Relaxed structures: TaNbN2

Shear strain was applied to TaNbN2 between [1-100] and [0001]. The strain is the decrease of the right angle between them, in hundredths of a radian. Only the atoms relaxed in the strained cells.

TaNbN2 (P-6m2), +1.8% shear strain between [1-100] and [0001], relaxed in PBEsol (GPAW):
{"group": "Cm", "cell": {"a": 5.111, "b": 2.951, "c": 5.527, "beta": 91.03}, "sites": [["N", "2a", 0.0002, 0, 0.2494], ["N", "2a", 0.4998, 0.5, 0.7506], ["Nb", "2a", 0.3335, 0, 0.5], ["Ta", "2a", 0.1666, 0.5, 0]]}

TaNbN2 (P-6m2), +3.6% shear strain between [1-100] and [0001], relaxed in PBEsol (GPAW):
{"group": "Cm", "cell": {"a": 5.112, "b": 2.951, "c": 5.527, "beta": 92.06}, "sites": [["N", "2a", 0.0004, 0, 0.2494], ["N", "2a", 0.4996, 0.5, 0.7506], ["Nb", "2a", 0.3338, 0, 0.5], ["Ta", "2a", 0.1662, 0.5, 0]]}

TaNbN2 (P-6m2), +5.4% shear strain between [1-100] and [0001], relaxed in PBEsol (GPAW):
{"group": "Cm", "cell": {"a": 5.113, "b": 2.951, "c": 5.528, "beta": 93.09}, "sites": [["N", "2a", 0.0006, 0, 0.2494], ["N", "2a", 0.4993, 0.5, 0.7506], ["Nb", "2a", 0.3345, 0, 0.5], ["Ta", "2a", 0.1656, 0.5, 0]]}
